Relaxed structures: LaInO3

In LaInO3, one O atom in 24 (3-fold site) was replaced by H or As. All runs used one cell of 40 atoms, in which the atoms and the lattice relaxed.

H substituting for O (3-fold site) in LaInO3 (Pnma), 1 in 24, relaxed in r2SCAN:
40
Lattice="-6.0031 -0.0151 -5.7672 5.9554 -0.0053 -5.7178 -0.0306 -8.2834 -5.7571" pbc="T T T"
O -1.263 -7.776 -15.517
La 0.249 -6.283 -14.481
O -0.334 -6.228 -12.16
In -0.051 -8.279 -11.501
In -0.056 -4.116 -11.507
La -2.713 -6.214 -11.439
La 3.268 -6.222 -11.398
O 0.263 -2.053 -10.787
O -4.206 -7.797 -10.402
O 1.742 -7.771 -10.363
O -4.228 -4.658 -10.431
O 1.796 -4.63 -10.375
O -1.235 -4.644 -9.767
O -1.206 -7.831 -9.719
O 4.807 -4.606 -9.659
O -2.721 -2.051 -9.332
O 3.238 -2.062 -9.232
La 0.278 -6.193 -8.735
In -3.041 -4.128 -8.654
In -3.036 -8.265 -8.626
In 2.943 -4.163 -8.608
La -0.371 -2.081 -8.509
O -3.33 -6.222 -7.969
O 2.655 -6.238 -7.963
O 1.119 -3.673 -7.522
O 1.149 -0.513 -7.49
H -4.786 -3.744 -7.45
O 4.098 -3.652 -6.865
O -1.83 -0.503 -6.879
O 4.155 -0.524 -6.856
O -1.855 -3.664 -6.848
O -0.307 -6.234 -6.422
In -0.032 -4.155 -5.753
La -3.299 -2.051 -5.788
La 2.619 -2.077 -5.837
In -5.996 -0.026 -5.778
O 0.232 -2.068 -5.094
In 2.964 -0.012 -2.866
La -0.396 -2.046 -2.811
O 1.196 -0.618 -1.729

H substituting for O (3-fold site) in LaInO3 (Pnma), 1 in 24, relaxed in PBEsol:
40
Lattice="-6.0003 -0.0144 -5.7359 5.9445 -0.0061 -5.6783 -0.0337 -8.2474 -5.7218" pbc="T T T"
O -1.273 -7.722 -15.421
La 0.259 -6.257 -14.406
O -0.36 -6.197 -12.115
In -0.057 -8.241 -11.43
La -2.698 -6.187 -11.36
In -0.063 -4.095 -11.442
La 3.276 -6.195 -11.316
O 0.272 -2.046 -10.693
O -4.23 -4.658 -10.367
O -4.204 -7.744 -10.348
O 1.734 -7.709 -10.298
O 1.792 -4.621 -10.322
O -1.203 -7.776 -9.65
O -1.241 -4.643 -9.71
O 4.803 -4.6 -9.585
O -2.712 -2.043 -9.301
O 3.244 -2.049 -9.197
La 0.29 -6.156 -8.698
In -3.037 -8.225 -8.574
In -3.046 -4.108 -8.6
In 2.935 -4.146 -8.554
La -0.397 -2.072 -8.444
O -3.354 -6.193 -7.893
O 2.625 -6.213 -7.884
O 1.111 -3.639 -7.481
H -4.786 -3.714 -7.406
O 1.14 -0.534 -7.448
O -1.859 -3.629 -6.805
O 4.093 -3.613 -6.821
O -1.835 -0.52 -6.832
O 4.143 -0.545 -6.808
O -0.328 -6.21 -6.412
La 2.594 -2.069 -5.812
La -3.317 -2.044 -5.762
In -0.036 -4.137 -5.717
In -5.993 -0.028 -5.75
O 0.251 -2.058 -5.035
La -0.42 -2.039 -2.786
In 2.955 -0.014 -2.844
O 1.198 -0.662 -1.714

H substituting for O (3-fold site) in LaInO3 (Pnma), 1 in 24, relaxed in r2SCAN+D3(BJ)-ATM:
40
Lattice="-5.99 -0.0154 -5.7553 5.9424 -0.0047 -5.706 -0.0312 -8.2612 -5.7452" pbc="T T T"
O -1.261 -7.754 -15.483
La 0.25 -6.264 -14.452
O -0.329 -6.21 -12.134
In -0.052 -8.257 -11.477
In -0.057 -4.104 -11.485
La -2.705 -6.197 -11.414
La 3.26 -6.207 -11.376
O 0.259 -2.047 -10.763
O -4.198 -7.778 -10.379
O -4.22 -4.644 -10.411
O 1.791 -4.614 -10.357
O 1.736 -7.75 -10.339
O -1.205 -7.81 -9.699
O -1.237 -4.631 -9.748
O 4.796 -4.59 -9.639
O -2.716 -2.044 -9.315
O 3.229 -2.057 -9.21
La 0.275 -6.174 -8.718
In -3.028 -8.244 -8.608
In 2.937 -4.152 -8.591
In -3.041 -4.113 -8.636
La -0.373 -2.075 -8.49
O -3.32 -6.204 -7.954
O 2.651 -6.22 -7.947
O 1.115 -3.666 -7.51
O 1.149 -0.511 -7.473
H -4.773 -3.734 -7.437
O -1.826 -0.502 -6.864
O -1.851 -3.656 -6.834
O 4.088 -3.645 -6.849
O 4.146 -0.519 -6.84
O -0.304 -6.218 -6.408
La 2.612 -2.072 -5.827
La -3.293 -2.049 -5.775
In -5.983 -0.026 -5.766
In -0.033 -4.144 -5.742
O 0.228 -2.064 -5.086
In 2.958 -0.011 -2.858
La -0.39 -2.046 -2.804
O 1.195 -0.619 -1.724

As substituting for O (3-fold site) in LaInO3 (Pnma), 1 in 24, spin-polarized, relaxed in r2SCAN:
40
Lattice="-6.0354 -0.0155 -5.7853 6.0999 -0.0262 -5.853 0.04 -8.3077 -5.8499" pbc="T T T"
O -1.159 -7.814 -15.762
La 0.355 -6.319 -14.742
In 3.058 -8.262 -14.562
O -0.242 -6.262 -12.356
In 0.097 -8.251 -11.709
La -2.639 -6.261 -11.625
In 0.038 -0.082 -11.626
La 3.415 -6.213 -11.546
In -0.032 -4.129 -11.467
O 0.38 -2.061 -10.839
O -4.109 -4.702 -10.596
O -4.156 -7.849 -10.518
O 1.881 -7.843 -10.52
O 1.856 -4.746 -10.393
O 4.834 -4.714 -9.994
O -1.134 -7.912 -9.88
O -1.082 -4.842 -9.844
O -2.538 -2.104 -9.502
O 3.296 -2.091 -9.33
La 0.487 -6.3 -8.769
In -2.749 -4.216 -8.839
In 3.105 -4.2 -8.711
In -2.969 -0.095 -8.749
La -0.233 -2.08 -8.545
O 2.846 -6.304 -8.131
O -3.267 -6.229 -8.05
As -4.841 -3.706 -7.667
O 1.251 -3.711 -7.61
O 1.227 -0.456 -7.607
O -1.676 -3.615 -6.982
O -1.797 -0.506 -6.971
O 4.268 -0.54 -7.017
O 4.104 -3.792 -6.829
O -0.234 -6.268 -6.474
La 2.71 -2.12 -5.951
In 0.063 -4.184 -5.826
La -3.234 -1.997 -5.799
O 0.276 -2.047 -5.248
La -0.49 -1.749 -3.018
O 1.192 -0.458 -1.795

As substituting for O (3-fold site) in LaInO3 (Pnma), 1 in 24, spin-polarized, relaxed in PBEsol:
40
Lattice="-6.0262 -0.0175 -5.7556 6.0755 -0.0351 -5.8072 0.0371 -8.2929 -5.8197" pbc="T T T"
O -1.173 -7.797 -15.669
La 0.374 -6.32 -14.694
In 3.039 -8.258 -14.477
O -0.25 -6.241 -12.331
In 0.097 -8.219 -11.659
In 0.017 -0.096 -11.553
La -2.615 -6.242 -11.547
La 3.401 -6.203 -11.462
In -0.038 -4.105 -11.388
O 0.392 -2.056 -10.73
O -4.142 -7.823 -10.478
O 1.864 -7.807 -10.45
O -4.137 -4.75 -10.512
O 1.849 -4.75 -10.326
O 4.808 -4.757 -9.928
O -1.12 -7.865 -9.823
O -1.089 -4.853 -9.778
O -2.539 -2.109 -9.457
O 3.305 -2.098 -9.301
In -2.754 -4.219 -8.764
La 0.499 -6.275 -8.727
In -2.968 -0.099 -8.691
In 3.106 -4.197 -8.648
La -0.267 -2.082 -8.462
O 2.812 -6.303 -8.052
O -3.282 -6.229 -7.982
As -4.886 -3.694 -7.671
O 1.233 -3.697 -7.569
O 1.221 -0.49 -7.567
O 4.249 -0.585 -6.971
O -1.698 -3.593 -6.914
O -1.797 -0.529 -6.917
O 4.049 -3.82 -6.736
O -0.265 -6.262 -6.466
La 2.684 -2.121 -5.917
In 0.056 -4.181 -5.788
La -3.271 -1.998 -5.782
O 0.301 -2.039 -5.22
La -0.487 -1.699 -3.03
O 1.2 -0.502 -1.771

As substituting for O (3-fold site) in LaInO3 (Pnma), 1 in 24, spin-polarized, relaxed in r2SCAN+D3(BJ)-ATM:
40
Lattice="-6.0247 -0.0149 -5.7721 6.0896 -0.0272 -5.8402 0.0413 -8.2821 -5.8372" pbc="T T T"
O -1.155 -7.792 -15.726
La 0.356 -6.299 -14.708
In 3.055 -8.237 -14.531
O -0.239 -6.24 -12.328
In 0.097 -8.227 -11.681
La -2.633 -6.245 -11.599
In 0.039 -0.083 -11.6
La 3.411 -6.195 -11.523
In -0.031 -4.118 -11.445
O 0.381 -2.057 -10.816
O -4.098 -4.684 -10.575
O -4.148 -7.826 -10.496
O 1.881 -7.822 -10.5
O 1.856 -4.729 -10.376
O 4.829 -4.691 -9.967
O -1.132 -7.89 -9.858
O -1.077 -4.832 -9.824
O -2.53 -2.098 -9.484
O 3.281 -2.084 -9.303
In -2.741 -4.202 -8.823
La 0.486 -6.284 -8.749
In 3.098 -4.189 -8.692
In -2.965 -0.098 -8.73
La -0.231 -2.073 -8.527
O 2.845 -6.286 -8.115
O -3.26 -6.208 -8.033
As -4.825 -3.693 -7.65
O 1.248 -3.704 -7.595
O 1.224 -0.451 -7.59
O -1.674 -3.607 -6.965
O -1.794 -0.501 -6.953
O 4.26 -0.534 -6.999
O 4.103 -3.773 -6.818
O -0.232 -6.248 -6.458
La 2.703 -2.11 -5.939
In 0.065 -4.17 -5.812
La -3.227 -1.993 -5.784
O 0.272 -2.042 -5.234
La -0.496 -1.756 -3.004
O 1.188 -0.457 -1.794
